Relaxed structures: LaNi4Cu

In LaNi4Cu, every Cu atom was replaced by Zn, Ga or Au. Each began in the structure of LaNi4Cu, and the atoms and the lattice relaxed within its symmetry.

LaNi4Cu (P-6m2), spin-polarized, relaxed in PBE (CP2K):
{"group": "P-6m2", "cell": {"a": 5.066, "c": 4.002}, "sites": [["Cu", "1a", 0, 0, 0], ["La", "1e", "2/3", "1/3", 0], ["Ni", "1c", "1/3", "2/3", 0], ["Ni", "3k", 0.1677, 0.3353, 0.5]]}

LaNi4Zn (P-6m2), relaxed in PBEsol (GPAW):
{"group": "P-6m2", "cell": {"a": 5.04, "c": 3.895}, "sites": [["La", "1e", "2/3", "1/3", 0], ["Ni", "1c", "1/3", "2/3", 0], ["Ni", "3k", 0.1694, 0.3388, 0.5], ["Zn", "1a", 0, 0, 0]]}

LaNi4Zn (P-6m2), relaxed in r2SCAN (VASP):
{"group": "P-6m2", "cell": {"a": 5.079, "c": 3.911}, "sites": [["La", "1e", "2/3", "1/3", 0], ["Ni", "1c", "1/3", "2/3", 0], ["Ni", "3k", 0.1698, 0.3395, 0.5], ["Zn", "1a", 0, 0, 0]]}

LaNi4Ga (P-6m2), relaxed in r2SCAN (VASP):
{"group": "P-6m2", "cell": {"a": 5.153, "c": 3.84}, "sites": [["Ga", "1a", 0, 0, 0], ["La", "1e", "2/3", "1/3", 0], ["Ni", "1c", "1/3", "2/3", 0], ["Ni", "3k", 0.1698, 0.3397, 0.5]]}

LaNi4Ga (P-6m2), relaxed in PBE (CP2K):
{"group": "P-6m2", "cell": {"a": 5.216, "c": 3.895}, "sites": [["Ga", "1a", 0, 0, 0], ["La", "1e", "2/3", "1/3", 0], ["Ni", "1c", "1/3", "2/3", 0], ["Ni", "3k", 0.1697, 0.3393, 0.5]]}

LaNi4Au (P-6m2), spin-polarized, relaxed in r2SCAN (VASP):
{"group": "P-6m2", "cell": {"a": 5.158, "c": 4.048}, "sites": [["Au", "1a", 0, 0, 0], ["La", "1e", "2/3", "1/3", 0], ["Ni", "1c", "1/3", "2/3", 0], ["Ni", "3k", 0.1753, 0.3506, 0.5]]}

LaNi4Au (P-6m2), held on the lattice of LaNi4Cu, spin-polarized, relaxed in PBEsol (GPAW):
{"group": "P-6m2", "cell": {"a": 4.96, "c": 3.931}, "sites": [["Au", "1a", 0, 0, 0], ["La", "1e", "2/3", "1/3", 0], ["Ni", "1c", "1/3", "2/3", 0], ["Ni", "3k", 0.1744, 0.3488, 0.5]]}

LaNi4Au (P-6m2), held on the lattice of LaNi4Cu, spin-polarized, relaxed in r2SCAN (VASP):
{"group": "P-6m2", "cell": {"a": 5.0, "c": 3.939}, "sites": [["Au", "1a", 0, 0, 0], ["La", "1e", "2/3", "1/3", 0], ["Ni", "1c", "1/3", "2/3", 0], ["Ni", "3k", 0.1745, 0.3489, 0.5]]}
